Relaxed structures: Rh

Films of Rh with (311) faces were cut to different thicknesses. Each has the bulk's composition, and bare surfaces. The in-plane lattice was held at the bulk's, and all atoms relaxed.

The (311) surface of Rh (Fm-3m), 4.6 Å film, relaxed in PBEsol (our DFT code):
4
Lattice="2.6731 0 0 -1.3365 4.4328 0 0 0 16.4194" pbc="T T F"
Rh 0 2.348 6.759
Rh 1.337 0.304 7.452
Rh 1.337 2.92 8.968
Rh 0 0.876 9.661

The (311) surface of Rh (Fm-3m), 4.6 Å film, relaxed in BLYP (SIESTA):
4
Lattice="2.7593 0 0 -1.3797 4.5758 0 0 0 16.4194" pbc="T T F"
Rh 0 2.42 6.712
Rh 1.38 0.301 7.409
Rh 1.38 3.027 9.011
Rh 0 0.908 9.708

The (311) surface of Rh (Fm-3m), 6.8 Å film, relaxed in PBEsol (our DFT code):
6
Lattice="2.6731 0 0 -1.3365 4.4328 0 0 0 18.6991" pbc="T T F"
Rh 0 2.4 6.659
Rh 1.337 0.395 7.615
Rh 1.337 2.836 8.808
Rh 0 0.791 9.891
Rh 0 3.232 11.084
Rh 1.337 1.227 12.04

The (311) surface of Rh (Fm-3m), 6.8 Å film, relaxed in BLYP (SIESTA):
6
Lattice="2.7593 0 0 -1.3797 4.5758 0 0 0 18.6991" pbc="T T F"
Rh 0 2.475 6.578
Rh 1.38 0.402 7.547
Rh 1.38 2.928 8.796
Rh 0 0.816 9.903
Rh 0 3.342 11.152
Rh 1.38 1.269 12.121

The (311) surface of Rh (Fm-3m), 9.1 Å film, relaxed in PBEsol (our DFT code):
8
Lattice="2.6731 0 0 -1.3365 4.4328 0 0 0 20.9787" pbc="T T F"
Rh 0 2.392 6.653
Rh 1.337 0.386 7.588
Rh 1.337 2.839 8.823
Rh 0 0.807 9.923
Rh 0 3.223 11.056
Rh 1.337 1.191 12.156
Rh 1.337 3.644 13.391
Rh 0 1.637 14.325

The (311) surface of Rh (Fm-3m), 9.1 Å film, relaxed in BLYP (SIESTA):
8
Lattice="2.7593 0 0 -1.3797 4.5758 0 0 0 20.9787" pbc="T T F"
Rh 0 2.468 6.536
Rh 1.38 0.393 7.48
Rh 1.38 2.934 8.774
Rh 0 0.834 9.908
Rh 0 3.326 11.071
Rh 1.38 1.226 12.205
Rh 1.38 3.767 13.499
Rh 0 1.692 14.443

The (311) surface of Rh (Fm-3m), 11.4 Å film, relaxed in PBEsol (our DFT code):
10
Lattice="2.6731 0 0 -1.3365 4.4328 0 0 0 23.2583" pbc="T T F"
Rh 0 2.392 6.642
Rh 1.337 0.386 7.599
Rh 1.337 2.841 8.812
Rh 0 0.811 9.914
Rh 0 3.224 11.068
Rh 1.337 1.208 12.19
Rh 1.337 3.622 13.345
Rh 0 1.592 14.447
Rh 0 4.047 15.659
Rh 1.337 2.041 16.616

The (311) surface of Rh (Fm-3m), 11.4 Å film, relaxed in BLYP (SIESTA):
10
Lattice="2.7593 0 0 -1.3797 4.5758 0 0 0 23.2583" pbc="T T F"
Rh 0 2.464 6.487
Rh 1.38 0.393 7.458
Rh 1.38 2.936 8.726
Rh 0 0.835 9.86
Rh 0 3.327 11.049
Rh 1.38 1.249 12.209
Rh 1.38 3.741 13.399
Rh 0 1.64 14.532
Rh 0 4.183 15.801
Rh 1.38 2.112 16.771
